Relaxed structures: NiBi2O6

One point defect at a time was put into NiBi2O6: Ni vacancy; Ni interstitial; Bi interstitial. The perfect cell has 36 atoms. Its lattice was held, and the atoms relaxed.

A neutral Ni vacancy in NiBi2O6 (Pnnm), 36-atom cell, relaxed in r2SCAN:
{"group": "C2/m", "cell": {"a": 10.596, "b": 16.896, "c": 7.69, "beta": 133.55}, "sites": [["Bi", "8j", 0.2349, 0.4012, 0.9949], ["Bi", "8j", 0.2472, 0.1468, 0.487], ["Ni", "2a", 0, 0, 0], ["Ni", "4h", 0, 0.2464, 0.5], ["O", "4i", 0.2362, 0, 0.1754], ["O", "4i", 0.2427, 0, 0.8246], ["O", "8j", 0.0224, 0.0807, 0.1917], ["O", "8j", 0.0384, 0.4152, 0.2333], ["O", "8j", 0.0684, 0.2475, 0.3343], ["O", "8j", 0.1711, 0.1667, 0.6894], ["O", "8j", 0.1762, 0.3249, 0.7044]]}

A neutral Ni vacancy in NiBi2O6 (Pnnm), 36-atom cell, relaxed in PBEsol:
{"group": "C2/m", "cell": {"a": 10.628, "b": 16.919, "c": 7.69, "beta": 133.71}, "sites": [["Bi", "8j", 0.2359, 0.4014, 0.9949], ["Bi", "8j", 0.2485, 0.1469, 0.4883], ["Ni", "2a", 0, 0, 0], ["Ni", "4h", 0, 0.2462, 0.5], ["O", "4i", 0.236, 0, 0.1778], ["O", "4i", 0.2432, 0, 0.8236], ["O", "8j", 0.0216, 0.0804, 0.1902], ["O", "8j", 0.0369, 0.4161, 0.2288], ["O", "8j", 0.0665, 0.2477, 0.3331], ["O", "8j", 0.1708, 0.1668, 0.6896], ["O", "8j", 0.1757, 0.3243, 0.7047]]}

A neutral Ni interstitial in NiBi2O6 (Pnnm), 36-atom cell, spin-polarized, relaxed in r2SCAN (doubtful):
37
Lattice="5.5738 5.2982 0 -5.5738 5.2982 0 0 -5.2982 8.4478" pbc="T T T"
O 0.945 1.066 0.042
Ni 0 2.649 0.048
O -0.945 4.232 0.042
O -1.1 1.878 1.383
O 1.1 3.42 1.383
O -4.519 3.497 1.365
O -1.055 7.099 1.365
Bi -0.05 0.016 1.728
Bi 0.05 5.282 1.728
Bi 2.785 2.562 2.428
Bi -2.785 2.736 2.428
O 3.844 4.463 2.809
O 1.73 6.133 2.809
O 1.622 0.771 2.94
O -1.622 4.527 2.94
O -1.773 1.578 4.138
O 1.773 3.72 4.138
Ni 2.787 5.298 4.116
Ni 2.787 0 4.281
O 3.703 1.61 4.251
O -3.703 3.688 4.251
O -1.788 -0.821 5.435
O -3.786 0.821 5.435
O 1.81 0.816 5.8
O -1.81 4.483 5.8
Bi -2.725 2.573 5.885
Bi 2.725 2.725 5.885
Bi -0.118 -0.032 6.667
Bi 0.118 5.33 6.667
O -1.175 1.843 7.082
O 1.175 3.455 7.082
O 1.492 -1.788 7.211
O 4.082 1.788 7.211
Ni 2.787 0 7.448
O 4.479 -0.847 8.432
O 1.094 0.847 8.432
Ni 0 2.649 8.439

A neutral Ni interstitial in NiBi2O6 (Pnnm), 36-atom cell, spin-polarized, relaxed in PBEsol (doubtful):
37
Lattice="5.5583 5.3138 0 -5.5583 5.3138 0 0 -5.3138 8.4596" pbc="T T T"
O 0.961 1.079 0.009
Ni 0 2.657 0.025
O -0.961 4.235 0.009
O -1.062 1.931 1.341
O 1.062 3.383 1.341
O -1.005 7.141 1.273
O 1.005 8.8 1.273
Bi -0.055 0.021 1.76
Bi 0.055 5.293 1.76
Bi 2.8 2.574 2.415
Bi -2.8 2.74 2.415
O 3.824 4.488 2.857
O 1.734 6.139 2.857
O 1.67 0.743 3.004
O -1.67 4.571 3.004
O -1.767 1.576 4.157
O 1.767 3.738 4.157
Ni 2.779 5.314 4.151
Ni 2.779 0 4.308
O 3.725 1.598 4.273
O -3.725 3.716 4.273
O -1.758 -0.802 5.476
O -3.801 0.802 5.476
O 1.825 0.753 5.787
O -1.825 4.56 5.787
Bi -2.732 2.582 5.897
Bi 2.732 2.732 5.897
Bi -0.111 -0.035 6.701
Bi 0.111 5.349 6.701
O -1.094 1.88 7.105
O 1.094 3.434 7.105
O 1.375 -1.785 7.23
O 4.183 1.785 7.23
Ni 2.779 0 7.468
O 4.37 -0.869 8.401
O 1.188 0.869 8.401
Ni 0 2.657 8.425

A neutral Bi interstitial in NiBi2O6 (Pnnm), 36-atom cell, relaxed in r2SCAN:
37
Lattice="5.5738 5.2982 0 -5.5738 5.2982 0 0 -5.2982 8.4478" pbc="T T T"
Ni -0.191 2.635 0.044
O 0.869 6.213 0.081
O 0.77 1.053 0.153
O -1.464 7.118 0.97
O -1.503 1.782 1.193
O 0.857 8.509 1.407
O 0.599 3.358 1.54
Bi -0.205 -0.062 1.807
Bi -0.154 5.371 1.941
O -2.397 4.708 2.274
Bi 2.496 2.729 2.419
Bi -2.956 2.602 2.465
O 3.626 4.546 2.956
O 1.605 6.16 3.143
O 1.32 0.988 3.183
O 3.687 1.656 3.985
Ni -2.855 5.346 3.978
O -3.845 3.772 4.112
O -1.857 1.657 4.188
Ni -2.829 0.06 4.355
O 1.715 3.77 4.371
O -1.382 4.443 4.655
O -1.778 -0.792 5.671
O 2.277 0.574 5.716
O -3.662 0.898 5.844
Bi 2.832 2.619 5.856
Bi -2.633 2.923 5.87
Bi -0.149 5.258 6.419
Bi 0.33 -0.177 6.632
O -1.029 1.728 6.978
O 4.494 1.923 6.964
O 1.364 3.346 7.209
O 1.18 -2.028 7.421
Bi -2.692 0.338 7.986
O -0.939 4.157 8.249
O -1.032 -1.04 8.358
Ni -0.043 2.524 8.366

A neutral Bi interstitial in NiBi2O6 (Pnnm), 36-atom cell, relaxed in PBEsol:
37
Lattice="5.5583 5.3138 0 -5.5583 5.3138 0 0 -5.3138 8.4596" pbc="T T T"
Ni -0.164 2.634 0.035
O 0.805 1.047 0.125
O 0.866 6.272 0.089
O -1.482 7.133 0.972
O -1.415 1.791 1.214
O 0.817 8.557 1.404
O 0.676 3.398 1.496
Bi -0.197 -0.05 1.803
Bi -0.159 5.381 1.929
O -2.38 4.73 2.285
Bi 2.515 2.732 2.442
Bi -2.956 2.593 2.455
O 3.635 4.562 2.965
O 1.306 0.991 3.185
O 1.58 6.15 3.161
O 3.687 1.63 3.997
Ni -2.858 5.355 3.983
O -3.855 3.792 4.113
O -1.855 1.646 4.197
Ni -2.814 0.052 4.366
O 1.722 3.785 4.383
O -1.395 4.443 4.677
O -1.734 -0.778 5.682
O 2.223 0.563 5.71
O -3.653 0.877 5.86
Bi 2.83 2.626 5.888
Bi -2.65 2.926 5.861
Bi -0.15 5.247 6.443
Bi 0.315 -0.15 6.659
O -1.029 1.756 6.98
O 4.482 1.893 7.013
O 1.325 3.401 7.237
O 1.164 -2.023 7.364
Bi -2.695 0.325 7.983
O -0.979 4.176 8.257
O -1.019 -1.063 8.386
Ni -0.066 2.559 8.382
